Relaxed structures: CrPd3

In CrPd3, every Cr atom was replaced by Al, Mo or W. Each began in the structure of CrPd3, and the atoms and the lattice relaxed within its symmetry.

CrPd3 (Pm-3m), spin-polarized, relaxed in PBEsol:
{"group": "Pm-3m", "cell": {"a": 3.845}, "sites": [["Cr", "1a", 0, 0, 0], ["Pd", "3c", 0, 0.5, 0.5]]}

AlPd3 (Pm-3m), unstable to distortion according to a learned potential, relaxed in PBEsol:
{"group": "Pm-3m", "cell": {"a": 3.85}, "sites": [["Al", "1a", 0, 0, 0], ["Pd", "3c", 0, 0.5, 0.5]]}

MoPd3 (Pm-3m), spin-polarized, relaxed in PBEsol:
{"group": "Pm-3m", "cell": {"a": 3.891}, "sites": [["Mo", "1a", 0, 0, 0], ["Pd", "3c", 0, 0.5, 0.5]]}

AlPd3 (Pm-3m), held on the lattice of CrPd3, relaxed in PBEsol:
{"group": "Pm-3m", "cell": {"a": 3.845}, "sites": [["Al", "1a", 0, 0, 0], ["Pd", "3c", 0, 0.5, 0.5]]}
